Computed properties of AgCuCl2 (R3m)

The starting structure is that of CuCl (F-43m), with half of the Cu replaced by Ag in one ordered arrangement.

How was it computed?
PBE: plane-wave DFT (Quantum ESPRESSO), gave the structure
r2SCANh: hybrid DFT (VASP), at the PBE geometry
PET-OMAD-S: machine-learned potential, relaxed for itself
MS2: meta-GGA DFT (GPAW), relaxed for itself

Computing times, on virtual CPUs of a shared server
Method | k-points | One run
PBE (Quantum ESPRESSO) | 8×8×8 | 2.6 min on 2 CPUs
MS2 (GPAW) | 8×8×8 | not given
r2SCANh (VASP) | 5×5×5 | not given
PET-OMAD-S | n/a | under 1 s on 1 CPU
One run is the wall time to compute the 4-atom cell from scratch, at fixed geometry with those k-points, plus any analysis of its bands, orbitals and charges, which differs between methods.

What does the calculation predict?
Band gap (eV): PBE gives 0.31, r2SCANh gives 1.49, MS2 gives 0.40
Formation energy (eV/atom): PBE gives −0.422, PET-OMAD-S gives −0.393, MS2 gives −0.302
Volume per atom (Å³): PBE gives 23.14, PET-OMAD-S gives 21.26, MS2 gives 22.30
Bulk modulus (GPa): PBE gives 37, PET-OMAD-S gives 46
Harmonic-mean electron mass (m_e): PBE gives 0.199, MS2 gives 0.229
Harmonic-mean hole mass (m_e): PBE gives 0.82, MS2 gives 1.01

In PBE the gap is direct; the valence edge is mainly Cu d; the conduction edge is mainly Ag s and Cu s. The tight-binding model GFN1-xTB disagrees on the harmonic-mean electron mass, giving 0.691 m_e.

What is known of its stability?
At 0 K, PBE finds no imaginary vibration at the zone centre, though local-orbital PBEsol in the program SIESTA finds it unstable against strain.

Where are the atoms?
The crystal is trigonal (R3m). Its primitive cell in extended XYZ format, in Å:
4
Lattice="1.9658 3.4048 0 -1.9658 3.4048 0 0 -2.2699 6.9143" pbc="T T T"
Cl 0 4.54 4.198
Cl 0 2.27 1.15
Cu 0 2.27 3.459
Ag 0 4.54 6.75

Cu has 4 Cl at 2.31 to 2.39 Å; Ag has 4 Cl at 2.55 to 2.62 Å.